CuPbBi2 (P4/mmm)

This crystal was built from ZnSnBi2 (P4/mmm; itself made from TlBi by substitution) by replacing Sn by Pb, then replacing Zn by Cu.

We optimised the atoms and lattice with plane-wave PBEsol in GPAW, keeping the symmetry. For comparison we relaxed it with the machine-learned potential PET-OMat-S.

Computing times, on virtual CPUs of a shared server
Method | k-points | One run
PBEsol (GPAW) | 10×10×6 | 2.5 min on 2 CPUs
PET-OMat-S | n/a | under 1 s on 1 CPU
One run is the wall time to compute the 4-atom cell from scratch, at fixed geometry with those k-points, plus any analysis of its bands, orbitals and charges, which differs between methods.

The cell's proportions changed by 51% as it relaxed. A machine-learned potential finds that this structure, once disturbed, distorts and gains at least 61 meV per atom. The density of states is a broadened average over interpolated bands, and can be 20% or more from the value at the Fermi level itself. The Fermi velocity is from interpolated bands, which at times puts it 10 to 20% too low.

data_CuPbBi2
_symmetry_space_group_name_H-M 'P4/mmm'
_symmetry_Int_Tables_number 123
_cell_length_a 3.342
_cell_length_b 3.342
_cell_length_c 9.102
_cell_angle_alpha 90
_cell_angle_beta 90
_cell_angle_gamma 90
loop_
_atom_site_label
_atom_site_fract_x
_atom_site_fract_y
_atom_site_fract_z
Cu1 0 0 0.5
Pb1 0 0 0
Bi1 0.5 0.5 0.3035

At 0 K, PET-OMat-S finds a vibration that is very soft or unstable. In PBEsol it is unstable against its elements.

Property | Method and value
Formation energy (eV/atom) | PBEsol gives 0.144, PET-OMat-S gives 0.183
Volume per atom (Å³) | PBEsol gives 25.42, PET-OMat-S gives 26.86
Density of states at E_F (states/eV per atom) | PBEsol gives 0.48
Mean Fermi velocity (10⁵ m/s) | PBEsol gives 9.4

It has no band gap in PBEsol.